Crystal record: CaZnO2 (Cmcm)

This crystal was modelled from BaZnO2 (Cmcm) by replacing Ba by Ca.

How was it computed?
We optimised the atoms and lattice with plane-wave HSE06 in VASP, keeping the symmetry. For comparison we relaxed it with r2SCAN (VASP) and the machine-learned potential MACE-MPA-0.

Computing times, on virtual CPUs of a shared Intel Xeon server
Method | k-points | One run
HSE06 (VASP) | 5×5×3 | 13 min on 16 CPUs
r2SCAN (VASP) | 7×7×4 | 2.9 min on 4 CPUs
TPSS (VASP) | 7×7×4 | 13 min on 1 CPU
DD-RSH-CAM (VASP) | 4×4×2 | 5 min on 8 CPUs
MACE-MPA-0 | n/a | under 1 s on 1 CPU
One run is the wall time to compute the 8-atom cell from scratch, at fixed geometry with those k-points, plus any analysis of its bands, orbitals and charges, which differs between methods. One run of DD-RSH-CAM (VASP) leaves out the run for its permittivity. Semilocal runs correct the energies, forces and stresses of HSE06 (VASP) for a coarse k-mesh, and a single run's time leaves them out.

The HSE06 k-mesh is coarse, which can put its gap about 0.05 eV off.

Where are the atoms?
The crystal is orthorhombic (Cmcm). Its primitive cell in POSCAR format:
CaZnO2
1.0
1.5984 -5.4825 0
1.5984 5.4825 0
0 0 5.7222
O Zn Ca
4 2 2
Direct
0 0 0.5
0 0 0
0.2707 0.7293 0.75
0.7293 0.2707 0.25
0.8726 0.1274 0.75
0.1274 0.8726 0.25
0.6108 0.3892 0.75
0.3892 0.6108 0.25

Ca has 6 O at 2.37 to 2.47 Å; Zn has 4 O at 1.95 to 2.00 Å.

What does the calculation predict?
Property | HSE06 | r2SCAN | MACE-MPA-0
Band gap (eV) | 3.84 | 2.81 | n/a
Formation energy (eV/atom) | −2.213 | −2.386 | −2.258
Volume per atom (Å³) | 12.54 | 12.44 | 12.90
Harmonic-mean electron mass (m_e) | n/a | 0.369 | n/a
Harmonic-mean hole mass (m_e) | n/a | 1.23 | n/a
Highest TO phonon at Γ (cm⁻¹) | n/a | n/a | 566

In HSE06 the gap is direct; the valence edge is mainly O p; the conduction edge is mainly Zn s and O s. The force field rigid-ion Morse disagrees on the highest TO phonon at Γ, giving 763 cm⁻¹. The hybrid DD-RSH-CAM in the program VASP disagrees on the band gap, giving 5.17 eV.

What is known of its stability?
At 0 K, PBEsol in the program Quantum ESPRESSO finds it unstable against strain.